Relaxed structures: V2FeNiSn2

Films of V2FeNiSn2 with (110) faces were cut to different thicknesses. Each has the bulk's composition, and bare surfaces. The in-plane lattice was held at the bulk's, and all atoms relaxed.

V2FeNiSn2 (I-42d), relaxed in r2SCAN:
{"group": "I-42d", "cell": {"a": 5.79, "c": 11.556}, "sites": [["Fe", "4a", 0, 0, 0], ["Ni", "4b", 0, 0, 0.5], ["Sn", "8d", 0.2424, 0.75, 0.625], ["V", "8d", 0.2324, 0.25, 0.125]]}

The (110) surface of V2FeNiSn2 (I-42d), 4.1 Å film, spin-polarized, relaxed in PBEsol:
12
Lattice="7.0447 0 0 -2.3367 6.6459 0 0 0 15.1702" pbc="T T F"
Sn -0.035 2.522 6.138
Sn 2.296 5.853 6.328
Ni -2.245 6.572 6.619
Fe 2.346 3.341 6.772
V 4.801 4.004 6.886
V 2.27 0.969 7.012
V 5.792 0.969 8.158
V 1.279 4.004 8.284
Fe 5.869 3.341 8.398
Ni 1.278 6.572 8.551
Sn -1.227 5.853 8.842
Sn 3.487 2.522 9.032

The (110) surface of V2FeNiSn2 (I-42d), 6.1 Å film, spin-polarized, relaxed in PBEsol (doubtful):
18
Lattice="7.0447 0 0 -2.3367 6.6459 0 0 0 17.2063" pbc="T T F"
Sn -0.164 2.553 6.304
Sn 2.283 5.868 6.383
Ni -2.333 6.637 6.649
V 2.256 1.014 6.676
Fe 2.347 3.276 6.727
V 4.597 4.113 6.813
V 1.264 3.94 8.55
Sn -0.977 5.764 8.506
Fe -1.128 3.294 8.603
Ni 1.322 6.55 8.603
V 6.101 0.823 8.656
Sn 3.637 2.333 8.7
V 4.706 4.268 10.393
Fe 0.042 0.023 10.48
V 2.146 0.859 10.53
Ni 2.363 3.323 10.558
Sn 2.284 5.869 10.823
Sn -0.108 2.631 10.903

The (110) surface of V2FeNiSn2 (I-42d), 8.1 Å film, spin-polarized, relaxed in PBEsol (doubtful):
24
Lattice="7.0447 0 0 -2.3367 6.6459 0 0 0 19.2424" pbc="T T F"
Sn -0.145 2.55 6.227
Sn 2.371 5.825 6.42
Ni 0.027 0.005 6.676
Fe 2.318 3.296 6.748
V 2.247 1.01 6.758
V 4.693 4.086 6.81
V 1.185 4.041 8.424
V 5.967 0.887 8.522
Fe -1.151 3.293 8.503
Ni 1.225 6.637 8.487
Sn -1.101 5.802 8.679
Sn 3.568 2.444 8.787
Sn 2.399 5.767 10.456
Sn 0.067 2.479 10.564
V 4.799 4.21 10.721
Fe -2.319 6.616 10.739
V 2.354 0.718 10.818
Ni 2.394 3.314 10.756
V 5.861 0.763 12.432
V 1.078 4.333 12.485
Fe 1.15 6.619 12.495
Ni -1.141 3.328 12.567
Sn 3.539 2.502 12.823
Sn -1.314 5.873 13.016
